Computed properties of LuTaO4 (Imm2)

This crystal was modelled from AlTaO4 (C2/m) by relaxing it anew from a structure of space group Cmmm, then replacing Al by Lu, then rearranging the Lu and Ta atoms into a pattern of space group Imm2.

VASP relaxed the cell in r2SCAN, with PBE PAW potentials (O, Lu, Ta_pv), a 520 eV cutoff, Gaussian smearing of 0.02 eV. That geometry also served for the hybrid HSE06@PBE (GPAW). A copy was also relaxed with PBEsol (VASP).

Computing times, on virtual CPUs of a shared server
Method | k-points | One run
r2SCAN (VASP) | 3×3×3 | not given
r2SCAN (GPAW) | 3×3×3 | 47 min on 8 CPUs
PBEsol (VASP) | 3×3×3 | not given
HSE06@PBE (GPAW) | 2×2×2 | 8.7 min on 8 CPUs
One run is the wall time to compute the 24-atom cell from scratch, at fixed geometry with those k-points, plus any analysis of its bands, orbitals and charges, which differs between methods.

data_LuTaO4
_symmetry_space_group_name_H-M 'Imm2'
_symmetry_Int_Tables_number 44
_cell_length_a 6.914
_cell_length_b 6.936
_cell_length_c 12.957
_cell_angle_alpha 90
_cell_angle_beta 90
_cell_angle_gamma 90
loop_
_atom_site_label
_atom_site_fract_x
_atom_site_fract_y
_atom_site_fract_z
O1 0.3023 0 0.0008
O2 0.3093 0 0.2678
O3 0.3082 0 0.5005
O4 0.2945 0 0.7341
O5 0 0.1859 0.3926
O6 0 0.1798 0.6259
O7 0 0.201 0.8566
O8 0 0.2179 0.1272
Lu1 0 0.5 0.3794
Lu2 0.5 0 0.1221
Ta1 0.5 0 0.3694
Ta2 0 0.5 0.1255
Lu3 0 0 0.9989
Lu4 0 0 0.2508
Ta3 0 0 0.4982
Ta4 0 0 0.7447

Property | r2SCAN | HSE06@PBE | PBEsol
Band gap (eV) | 2.67 | 4.75 | 2.27
Formation energy (eV/atom) | −3.421 | n/a | −3.193
Volume per atom (Å³) | 12.94 | n/a | 12.82

In r2SCAN the gap is indirect; the valence edge is mainly O p and Lu f; the conduction edge is mainly Ta d.

A sample of this composition has been made, with a cell that fits P2/c (Dias et al., 2016).

At 0 K, the machine-learned potential MACE-MPA-0+D3(BJ) finds a vibration that is very soft or unstable. In r2SCAN another ordering, of space group P-421m, lies 74 meV/atom lower.